Relaxed structures: HfZrO4

In HfZrO4, every Zr atom was replaced by Ti, Ge, Nb or Sn. Each began in the structure of HfZrO4, and the atoms and the lattice relaxed within its symmetry.

HfZrO4 (P4/mmm), unstable to distortion according to a learned potential, relaxed in PBE (Quantum ESPRESSO):
{"group": "P4/mmm", "cell": {"a": 3.603, "c": 5.096}, "sites": [["Hf", "1a", 0, 0, 0], ["O", "4i", 0, 0.5, 0.2485], ["Zr", "1d", 0.5, 0.5, 0.5]]}

HfTiO4 (P4/mmm), unstable to distortion according to a learned potential, relaxed in PBE (Quantum ESPRESSO):
{"group": "P4/mmm", "cell": {"a": 3.508, "c": 4.962}, "sites": [["Hf", "1a", 0, 0, 0], ["O", "4i", 0, 0.5, 0.2577], ["Ti", "1d", 0.5, 0.5, 0.5]]}

HfSnO4 (P4/mmm), unstable to distortion according to a learned potential, relaxed in PBE (Quantum ESPRESSO):
{"group": "P4/mmm", "cell": {"a": 3.62, "c": 5.118}, "sites": [["Hf", "1a", 0, 0, 0], ["O", "4i", 0, 0.5, 0.2478], ["Sn", "1d", 0.5, 0.5, 0.5]]}

HfGeO4 (P4/mmm), held on the lattice of HfZrO4, relaxed in PBE (Quantum ESPRESSO):
{"group": "P4/mmm", "cell": {"a": 3.603, "c": 5.096}, "sites": [["Ge", "1d", 0.5, 0.5, 0.5], ["Hf", "1a", 0, 0, 0], ["O", "4i", 0, 0.5, 0.2557]]}
